Relaxed structures: In2Ga2AlP5

In In2Ga2AlP5, a fraction x of the P atoms was replaced by As. Every composition used one cell of 10 atoms with 5 of these sites, and the atoms and the lattice relaxed.

In2Ga2AlAs2P3 (Cm), relaxed in PBEsol (VASP):
{"group": "Cm", "cell": {"a": 13.367, "b": 4.025, "c": 9.856, "beta": 119.3}, "sites": [["Al", "2a", 0.3033, 0.5, 0.1994], ["As", "2a", 0.1082, 0.5, 0.1576], ["As", "2a", 0.4987, 0.5, 0.7279], ["Ga", "2a", 0.2045, 0, 0.8072], ["Ga", "2a", 0.3953, 0, 0.5852], ["In", "2a", 0.1024, 0.5, 0.4179], ["In", "2a", 0.4929, 0.5, 0.9895], ["P", "2a", 0.2139, 0, 0.5741], ["P", "2a", 0.2903, 0.5, 0.95], ["P", "2a", 0.3906, 0, 0.3412]]}
